Relaxed structures: InAl2BAs4

Films of InAl2BAs4 with (11-20) faces were cut to different thicknesses. Each has the bulk's composition, and bare surfaces. Indices refer to the conventional cell of the ordered crystal (R3m). The in-plane lattice was held at the bulk's, and all atoms relaxed.

The (11-20) surface of InAl2BAs4 (R3m), 3.9 Å film, relaxed in r2SCAN:
16
Lattice="13.2267 -0.0074 0 -1.1759 6.7398 0 0 0 14.9668" pbc="T T F"
As 10.935 5.502 6.101
As 5.383 1.704 6.247
As 1.789 3.513 6.183
As 9.188 0.24 6.968
In 12.539 3.696 7.075
Al 3.15 1.782 7.232
B 9.216 5.305 7.171
Al 6.806 0.128 7.407
Al 6.218 3.497 7.56
Al 2.562 5.152 7.735
B 9.804 1.935 7.796
In 13.127 0.326 7.892
As 8.6 3.61 7.998
As 4.795 5.074 8.72
As 2.377 0.143 8.784
As 11.523 2.132 8.866

The (11-20) surface of InAl2BAs4 (R3m), 3.9 Å film, relaxed in PBEsol:
16
Lattice="13.2146 0.0003 0 -1.1709 6.7114 0 0 0 14.9668" pbc="T T F"
As 10.924 5.482 6.094
As 5.369 1.686 6.22
As 1.78 3.506 6.159
As 9.188 0.227 6.972
In 12.538 3.704 7.102
B 9.218 5.279 7.179
Al 3.15 1.803 7.26
Al 6.796 0.126 7.42
Al 6.211 3.482 7.547
Al 2.565 5.159 7.707
B 9.804 1.923 7.788
In 13.123 0.349 7.865
As 8.602 3.583 7.994
As 4.784 5.042 8.747
As 2.366 0.15 8.808
As 11.51 2.126 8.872

The (11-20) surface of InAl2BAs4 (R3m), 5.9 Å film, relaxed in r2SCAN:
24
Lattice="13.2267 -0.0074 0 -1.1759 6.7398 0 0 0 16.9335" pbc="T T F"
As 5.533 2.106 6.197
As 1.908 3.871 6.181
As 10.855 5.532 6.201
In 12.559 3.639 6.605
Al 3.178 1.921 6.817
Al 6.643 0.156 6.975
As 9.122 0.162 7.213
B 9.353 5.272 7.592
As 2.463 0.296 8.467
B 9.727 1.782 8.467
As 11.749 2.01 8.467
Al 6.127 3.045 8.467
As 8.547 3.517 8.467
Al 2.302 4.763 8.467
As 4.735 5.126 8.467
In 11.885 6.491 8.467
B 9.353 5.272 9.341
As 9.122 0.162 9.721
Al 6.643 0.156 9.958
Al 3.178 1.921 10.117
In 12.559 3.639 10.328
As 5.533 2.106 10.736
As 10.855 5.532 10.732
As 1.908 3.871 10.753

The (11-20) surface of InAl2BAs4 (R3m), 5.9 Å film, relaxed in PBEsol:
24
Lattice="13.2146 0.0003 0 -1.1709 6.7114 0 0 0 16.9335" pbc="T T F"
As 5.534 2.128 6.18
As 1.904 3.884 6.163
As 10.831 5.519 6.204
In 12.556 3.64 6.626
Al 3.184 1.948 6.85
Al 6.63 0.173 6.996
As 9.128 0.153 7.21
B 9.341 5.237 7.585
As 2.457 0.291 8.467
B 9.73 1.759 8.467
As 11.747 1.991 8.467
Al 6.123 3.006 8.467
As 8.553 3.491 8.467
Al 2.285 4.718 8.467
As 4.725 5.088 8.467
In 11.882 6.444 8.467
B 9.341 5.237 9.349
As 9.128 0.153 9.723
Al 6.63 0.173 9.938
Al 3.184 1.948 10.084
In 12.556 3.64 10.307
As 10.831 5.519 10.73
As 5.534 2.128 10.753
As 1.904 3.884 10.771

The (11-20) surface of InAl2BAs4 (R3m), 7.9 Å film, relaxed in r2SCAN:
32
Lattice="13.2267 -0.0074 0 -1.1759 6.7398 0 0 0 18.9003" pbc="T T F"
As 10.777 5.445 5.998
As 5.608 2.123 6.198
As 1.899 3.805 6.172
In 12.523 3.588 6.662
As 9.29 0.354 6.856
Al 3.273 1.939 6.886
Al 6.86 0.258 7.095
B 9.137 5.251 7.186
In 11.84 6.612 8.15
Al 6.134 3.252 8.321
Al 2.378 4.855 8.34
As 2.397 0.283 8.43
As 11.666 2.025 8.549
As 8.597 3.765 8.535
B 9.641 1.616 8.579
As 4.816 5.307 8.557
As 5.404 1.937 10.343
B 9.053 4.986 10.321
As 9.185 0.395 10.365
As 11.078 5.395 10.351
As 1.809 3.653 10.47
Al 2.966 1.485 10.56
Al 5.546 6.622 10.58
In 12.428 3.242 10.75
B 9.724 1.881 11.714
Al 6.273 3.628 11.805
As 8.702 3.724 12.044
Al 2.685 5.309 12.014
In 13.111 0.218 12.238
As 2.487 0.435 12.729
As 5.02 5.493 12.702
As 11.365 2.075 12.902

The (11-20) surface of InAl2BAs4 (R3m), 7.9 Å film, relaxed in PBEsol:
32
Lattice="13.2146 0.0003 0 -1.1709 6.7114 0 0 0 18.9003" pbc="T T F"
As 10.746 5.446 5.999
As 5.616 2.122 6.174
As 1.9 3.797 6.154
In 12.516 3.612 6.682
As 9.297 0.345 6.892
Al 3.287 1.949 6.925
Al 6.855 0.275 7.153
B 9.139 5.222 7.219
In 11.825 6.597 8.144
Al 6.14 3.225 8.311
Al 2.364 4.812 8.341
As 2.384 0.27 8.434
B 9.63 1.631 8.595
As 11.65 2.037 8.556
As 8.606 3.734 8.552
As 4.803 5.265 8.584
As 9.191 0.378 10.348
As 5.388 1.909 10.317
B 9.045 4.987 10.305
As 11.065 5.393 10.344
As 1.798 3.626 10.466
Al 2.949 1.456 10.56
Al 5.554 6.581 10.589
In 12.41 3.242 10.756
B 9.724 1.866 11.681
Al 6.269 3.631 11.747
As 8.712 3.7 12.008
Al 2.702 5.305 11.975
In 13.102 0.256 12.219
As 2.486 0.441 12.746
As 5.03 5.477 12.726
As 11.331 2.09 12.901

The (11-20) surface of InAl2BAs4 (R3m), 9.8 Å film, relaxed in r2SCAN:
40
Lattice="13.2267 -0.0074 0 -1.1759 6.7398 0 0 0 20.867" pbc="T T F"
As 10.728 5.47 6.03
As 1.901 3.834 6.142
As 5.627 2.182 6.244
In 12.515 3.617 6.562
As 9.297 0.359 6.909
Al 3.272 1.972 6.855
Al 6.876 0.291 7.063
B 9.135 5.258 7.275
In 11.801 6.604 8.225
Al 2.409 4.888 8.313
As 2.385 0.29 8.372
As 11.64 2.032 8.403
Al 6.151 3.274 8.4
As 4.824 5.326 8.471
B 9.635 1.609 8.655
As 8.605 3.768 8.654
As 9.203 0.456 10.434
Al 3.018 1.531 10.434
As 5.476 2.012 10.434
In 12.589 3.28 10.434
As 1.915 3.721 10.434
B 9.058 4.972 10.434
As 11.091 5.397 10.434
Al 5.554 6.645 10.434
B 9.635 1.609 12.212
As 8.605 3.768 12.213
As 4.824 5.326 12.396
As 2.385 0.29 12.495
As 11.64 2.032 12.464
Al 6.151 3.274 12.467
Al 2.409 4.888 12.555
In 11.801 6.604 12.642
B 9.135 5.258 13.592
Al 6.876 0.291 13.804
As 9.297 0.359 13.958
Al 3.272 1.972 14.012
In 12.515 3.617 14.305
As 5.627 2.182 14.623
As 1.901 3.834 14.725
As 10.728 5.47 14.837

The (11-20) surface of InAl2BAs4 (R3m), 9.8 Å film, relaxed in PBEsol:
40
Lattice="13.2146 0.0003 0 -1.1709 6.7114 0 0 0 20.867" pbc="T T F"
As 10.691 5.476 6.035
As 1.9 3.826 6.125
As 5.629 2.187 6.231
In 12.507 3.649 6.578
Al 3.277 1.979 6.893
As 9.313 0.352 6.951
Al 6.878 0.313 7.112
B 9.138 5.228 7.317
In 11.772 6.587 8.232
Al 2.401 4.85 8.307
As 2.362 0.273 8.373
As 11.621 2.049 8.403
Al 6.155 3.247 8.401
As 4.815 5.288 8.477
B 9.626 1.626 8.675
As 8.612 3.737 8.675
As 9.216 0.454 10.434
Al 3.012 1.5 10.434
As 5.473 1.99 10.434
In 12.595 3.277 10.434
As 1.925 3.697 10.434
B 9.045 4.963 10.434
As 11.073 5.379 10.434
Al 5.571 6.604 10.434
B 9.626 1.626 12.192
As 8.612 3.737 12.192
As 4.815 5.288 12.39
As 2.362 0.273 12.494
As 11.621 2.049 12.464
Al 6.155 3.247 12.466
Al 2.401 4.85 12.56
In 11.772 6.587 12.635
B 9.138 5.228 13.55
Al 6.878 0.313 13.755
As 9.313 0.352 13.916
Al 3.277 1.979 13.974
In 12.507 3.649 14.289
As 5.629 2.187 14.636
As 1.9 3.826 14.742
As 10.691 5.476 14.832
